Crystal record: K3Gd3AlAs4 (P63mc)

The starting structure is that of Na3Ca3AlAs4 (P63mc), with Ca replaced by Gd, and Na replaced by K.

VASP relaxed the atoms and the lattice in PBE+U, with PBE PAW potentials (Al, K_sv, As, Gd), a 520 eV cutoff, Gaussian smearing of 0.1 eV, U = 6 eV on Gd f and 3×3×4 k-points along the computed cell's own vectors. The spins are collinear and spin–orbit coupling is left out, so no moment has an orbital part. An atom's moment is the part within a sphere round it, so the atoms' moments needn't add up to the cell's. In a test, a search of spin orders like the one below ended with antiparallel spins for three in four known antiferromagnets, and with parallel ones for seven in eight ferromagnets.

Computing times, on virtual CPUs of a shared server
Method | k-points | Work | Runs | Total CPU time
PBE+U (VASP) | 3×3×4 | 1 cell of 22 atoms, relaxed | 5 | 24 h
A total includes any relaxation, mostly from another method's geometry, and further runs for band edges, spin states, other properties or references, whose cells and meshes can differ.

The PBE+U formation energy is against the pure elements, each relaxed by the same method, and has no fitted corrections. In a test on known compounds, such values lay typically 0.05 eV per atom from measured enthalpies, and over 0.18 in one case of ten. It doesn't show whether the crystal is stable against other compounds.

The crystal is hexagonal (P63mc). Its 22-atom cell in POSCAR format:
K3Gd3AlAs4
1.0
10.2988 0 0
-5.1494 8.919 0
0 0 6.8919
Al K As Gd
2 6 8 6
Direct
0.6667 0.3333 0.3708
0.3333 0.6667 0.8708
0.8674 0.7347 0.6991
0.1326 0.8674 0.1991
0.7347 0.8674 0.1991
0.2653 0.1326 0.6991
0.8674 0.1326 0.6991
0.1326 0.2653 0.1991
0.7984 0.5969 0.2535
0.2016 0.7984 0.7535
0.5969 0.7984 0.7535
0.4031 0.2016 0.2535
0.7984 0.2016 0.2535
0.2016 0.4031 0.7535
0.6667 0.3333 0.7357
0.3333 0.6667 0.2357
0.9326 0.4663 0.9921
0.0674 0.5337 0.4921
0.4663 0.5337 0.4921
0.5337 0.0674 0.9921
0.4663 0.9326 0.4921
0.5337 0.4663 0.9921

Spin moments in μB, in the same order of atoms:
PBE+U: 0.02 0.02 0.02 0.02 0.02 0.02 0.02 0.02 −0.04 −0.04 −0.04 −0.04 −0.04 −0.04 −0.08 −0.08 7.15 7.15 7.15 7.15 7.15 7.15

Net spin moment of the 22-atom cell: PBE+U gives 47.90 μB
Formation energy: PBE+U gives −0.674 eV/atom
Volume: PBE+U gives 28.78 Å³ per atom

In PBE+U the state given has parallel spins, and no gap or one of under 0.1 eV. Its spins started with sizes of 7 μB on Gd. The crystal was first relaxed from a start with parallel spins, and two other patterns of signs were then tried at that geometry. The first state is the one given. The nearest other had antiparallel spins that don't cancel, with a net moment of 16.10 μB for this cell, and lay 58 meV per atom of Gd above it. An order that wasn't tried may lie lower. The relaxation kept the symmetry of the atoms and their starting spins. Any distortions of under 0.02 Å were then averaged out.